Relaxed structures: Sr4V3O10

In Sr4V3O10, every Sr atom was replaced by Ca or Pb. Each began in the structure of Sr4V3O10, and the atoms and the lattice relaxed within its symmetry.

Sr4V3O10 (I4/mmm), spin-polarized, not the ground state, unstable to distortion according to a learned potential, relaxed in r2SCAN (VASP):
{"group": "I4/mmm", "cell": {"a": 3.838, "c": 27.973}, "sites": [["O", "4c", 0, 0.5, 0], ["O", "4e", 0, 0, 0.0682], ["O", "4e", 0, 0, 0.2083], ["O", "8g", 0, 0.5, 0.1377], ["Sr", "4e", 0, 0, 0.2976], ["Sr", "4e", 0, 0, 0.4317], ["V", "2a", 0, 0, 0], ["V", "4e", 0, 0, 0.1385]]}

Sr4V3O10 (I4/mmm), spin-polarized, not the ground state, unstable to distortion according to a learned potential, relaxed in PBEsol (VASP) (doubtful):
{"group": "I4/mmm", "cell": {"a": 3.804, "c": 27.811}, "sites": [["O", "4c", 0, 0.5, 0], ["O", "4e", 0, 0, 0.0691], ["O", "4e", 0, 0, 0.2085], ["O", "8g", 0, 0.5, 0.1379], ["Sr", "4e", 0, 0, 0.2975], ["Sr", "4e", 0, 0, 0.4315], ["V", "2a", 0, 0, 0], ["V", "4e", 0, 0, 0.1381]]}

Ca4V3O10 (I4/mmm), spin-polarized, unstable to distortion according to a learned potential, relaxed in PBEsol (VASP) (doubtful):
{"group": "I4/mmm", "cell": {"a": 3.743, "c": 26.851}, "sites": [["Ca", "4e", 0, 0, 0.2964], ["Ca", "4e", 0, 0, 0.4307], ["O", "4c", 0, 0.5, 0], ["O", "4e", 0, 0, 0.0705], ["O", "4e", 0, 0, 0.213], ["O", "8g", 0, 0.5, 0.1406], ["V", "2a", 0, 0, 0], ["V", "4e", 0, 0, 0.1411]]}

Pb4V3O10 (I4/mmm), spin-polarized, unstable to distortion according to a learned potential, relaxed in PBEsol (VASP) (doubtful):
{"group": "I4/mmm", "cell": {"a": 3.82, "c": 28.423}, "sites": [["O", "4c", 0, 0.5, 0], ["O", "4e", 0, 0, 0.0685], ["O", "4e", 0, 0, 0.2061], ["O", "8g", 0, 0.5, 0.1374], ["Pb", "4e", 0, 0, 0.2957], ["Pb", "4e", 0, 0, 0.4319], ["V", "2a", 0, 0, 0], ["V", "4e", 0, 0, 0.1369]]}

Ca4V3O10 (I4/mmm), held on the lattice of Sr4V3O10, spin-polarized, relaxed in r2SCAN (VASP):
{"group": "I4/mmm", "cell": {"a": 3.838, "c": 27.973}, "sites": [["Ca", "4e", 0, 0, 0.2969], ["Ca", "4e", 0, 0, 0.4315], ["O", "4c", 0, 0.5, 0], ["O", "4e", 0, 0, 0.0691], ["O", "4e", 0, 0, 0.2109], ["O", "8g", 0, 0.5, 0.1398], ["V", "2a", 0, 0, 0], ["V", "4e", 0, 0, 0.1405]]}

Ca4V3O10 (I4/mmm), held on the lattice of Sr4V3O10, spin-polarized, relaxed in PBEsol (VASP) (doubtful):
{"group": "I4/mmm", "cell": {"a": 3.804, "c": 27.81}, "sites": [["Ca", "4e", 0, 0, 0.2963], ["Ca", "4e", 0, 0, 0.4312], ["O", "4c", 0, 0.5, 0], ["O", "4e", 0, 0, 0.07], ["O", "4e", 0, 0, 0.2114], ["O", "8g", 0, 0.5, 0.1401], ["V", "2a", 0, 0, 0], ["V", "4e", 0, 0, 0.1403]]}
